Relaxed structures: CrRu2

Films of CrRu2 with (100) faces were cut to different thicknesses. Each has the bulk's composition, and bare surfaces. The in-plane lattice was held at the bulk's, and all atoms relaxed.

CrRu2 (Pnma), relaxed in r2SCAN (VASP):
{"group": "Pnma", "cell": {"a": 5.167, "b": 4.031, "c": 7.499}, "sites": [["Cr", "4c", 0.2157, 0.25, 0.8919], ["Ru", "4c", 0.0354, 0.25, 0.2133], ["Ru", "4c", 0.1843, 0.25, 0.5653]]}

The (100) surface of CrRu2 (Pnma), 5.1 Å film, relaxed in r2SCAN (VASP):
12
Lattice="4.0308 0 0 0 7.4987 0 0 0 17.7603" pbc="T T F"
Ru 1.008 1.463 6.834
Ru 1.008 4.009 7.404
Cr 1.008 6.53 7.601
Ru 3.023 0.268 7.915
Cr 3.023 2.764 7.94
Ru 3.023 5.286 8.42
Ru 1.008 2.213 9.34
Cr 1.008 4.735 9.82
Ru 1.008 7.231 9.846
Cr 3.023 0.969 10.16
Ru 3.023 3.49 10.357
Ru 3.023 6.036 10.926

The (100) surface of CrRu2 (Pnma), 5.1 Å film, relaxed in PBEsol (GPAW):
12
Lattice="4.0065 0 0 0 7.4655 0 0 0 17.7603" pbc="T T F"
Ru 1.002 1.452 6.86
Ru 1.002 3.991 7.412
Cr 1.002 6.491 7.587
Ru 3.005 0.26 7.924
Cr 3.005 2.742 7.933
Ru 3.005 5.256 8.416
Ru 1.002 2.21 9.344
Cr 1.002 4.724 9.828
Ru 1.002 7.206 9.836
Cr 3.005 0.975 10.173
Ru 3.005 3.474 10.349
Ru 3.005 6.014 10.9

The (100) surface of CrRu2 (Pnma), 7.7 Å film, relaxed in r2SCAN (VASP):
18
Lattice="4.0308 0 0 0 7.4987 0 0 0 20.3323" pbc="T T F"
Ru 1.008 1.606 6.669
Ru 1.008 4.158 7.343
Cr 1.008 6.692 7.495
Cr 3.023 2.919 7.738
Ru 3.023 0.416 7.987
Ru 3.023 5.385 8.596
Ru 1.008 2.188 9.158
Ru 1.008 7.048 9.81
Cr 1.008 4.603 9.937
Cr 3.023 0.854 10.395
Ru 3.023 3.299 10.522
Ru 3.023 5.937 11.174
Ru 1.008 1.635 11.736
Ru 1.008 4.166 12.345
Cr 1.008 6.668 12.594
Cr 3.023 2.942 12.838
Ru 3.023 0.409 12.989
Ru 3.023 5.355 13.663

The (100) surface of CrRu2 (Pnma), 7.7 Å film, relaxed in PBEsol (GPAW):
18
Lattice="4.0065 0 0 0 7.4655 0 0 0 20.3323" pbc="T T F"
Ru 1.002 1.602 6.692
Ru 1.002 4.144 7.366
Cr 1.002 6.654 7.488
Cr 3.005 2.904 7.749
Ru 3.005 0.413 7.991
Ru 3.005 5.366 8.604
Ru 1.002 2.172 9.168
Ru 1.002 7.015 9.808
Cr 1.002 4.588 9.943
Cr 3.005 0.855 10.389
Ru 3.005 3.282 10.524
Ru 3.005 5.904 11.165
Ru 1.002 1.634 11.729
Ru 1.002 4.146 12.341
Cr 1.002 6.637 12.583
Cr 3.005 2.922 12.845
Ru 3.005 0.412 12.966
Ru 3.005 5.335 13.64

The (100) surface of CrRu2 (Pnma), 10.3 Å film, relaxed in r2SCAN (VASP):
24
Lattice="4.0308 0 0 0 7.4987 0 0 0 22.9044" pbc="T T F"
Ru 1.008 1.562 6.642
Ru 1.008 4.12 7.335
Cr 1.008 6.653 7.499
Cr 3.023 2.901 7.724
Ru 3.023 0.39 7.976
Ru 3.023 5.35 8.615
Ru 1.008 2.149 9.133
Ru 1.008 7.021 9.81
Cr 1.008 4.541 9.938
Cr 3.023 0.844 10.352
Ru 3.023 3.262 10.513
Ru 3.023 5.906 11.213
Ru 1.008 1.592 11.692
Ru 1.008 4.237 12.391
Cr 1.008 6.655 12.553
Cr 3.023 2.958 12.966
Ru 3.023 0.478 13.094
Ru 3.023 5.35 13.771
Ru 1.008 2.149 14.289
Ru 1.008 7.109 14.929
Cr 1.008 4.598 15.18
Cr 3.023 0.846 15.406
Ru 3.023 3.378 15.569
Ru 3.023 5.937 16.262

The (100) surface of CrRu2 (Pnma), 10.3 Å film, relaxed in PBEsol (GPAW):
24
Lattice="4.0065 0 0 0 7.4655 0 0 0 22.9044" pbc="T T F"
Ru 1.002 1.565 6.679
Ru 1.002 4.11 7.367
Cr 1.002 6.618 7.5
Cr 3.005 2.884 7.744
Ru 3.005 0.39 7.993
Ru 3.005 5.336 8.621
Ru 1.002 2.14 9.156
Ru 1.002 6.996 9.817
Cr 1.002 4.539 9.956
Cr 3.005 0.849 10.362
Ru 3.005 3.256 10.514
Ru 3.005 5.876 11.202
Ru 1.002 1.589 11.702
Ru 1.002 4.209 12.39
Cr 1.002 6.617 12.543
Cr 3.005 2.926 12.948
Ru 3.005 0.47 13.087
Ru 3.005 5.325 13.749
Ru 1.002 2.129 14.284
Ru 1.002 7.076 14.911
Cr 1.002 4.582 15.16
Cr 3.005 0.848 15.405
Ru 3.005 3.356 15.537
Ru 3.005 5.901 16.226
